Crystal record: ZrScPb2 (Pmmm)

This crystal was derived from ZrTiPb2 (Pmc21; itself made from TiSi by substitution) by replacing Ti by Sc.

We optimised the atoms and lattice with plane-wave LDA in VASP, keeping the symmetry. For comparison we relaxed it with the machine-learned potential PET-OMat-S.

Computing times, on virtual CPUs of a shared server
Method | k-points | One run
LDA (VASP) | 9×8×5 | 5.2 min on 1 CPU
PET-OMat-S | n/a | under 1 s on 1 CPU
One run is the wall time to compute the 8-atom cell from scratch, at fixed geometry with those k-points, plus any analysis of its bands, orbitals and charges, which differs between methods.

The density of states is a broadened average over interpolated bands, and can be 20% or more from the value at the Fermi level itself.

Property | LDA | PET-OMat-S
Formation energy (eV/atom) | −0.328 | −0.211
Volume per atom (Å³) | 22.64 | 24.41
Bulk modulus (GPa) | n/a | 65
Density of states within 0.4 eV of E_F (states/eV per atom) | 0.76 | n/a

It has no band gap in LDA, and the states at the Fermi level are mainly Zr d and Sc d.

At 0 K, PET-OMat-S finds it unstable, with imaginary vibration at the zone centre (down to 36i cm⁻¹).

The crystal is orthorhombic (Pmmm). Its 8-atom cell in extended XYZ format, in Å:
8
Lattice="0 4.2987 0 0 0 5.0119 8.4055 0 0" pbc="T T T"
Sc 2.101 2.149 2.506
Sc 6.304 2.149 2.506
Zr 6.304 0 0
Zr 2.101 0 0
Pb 4.203 0 2.506
Pb 4.203 2.149 0
Pb 0 2.149 0
Pb 0 0 2.506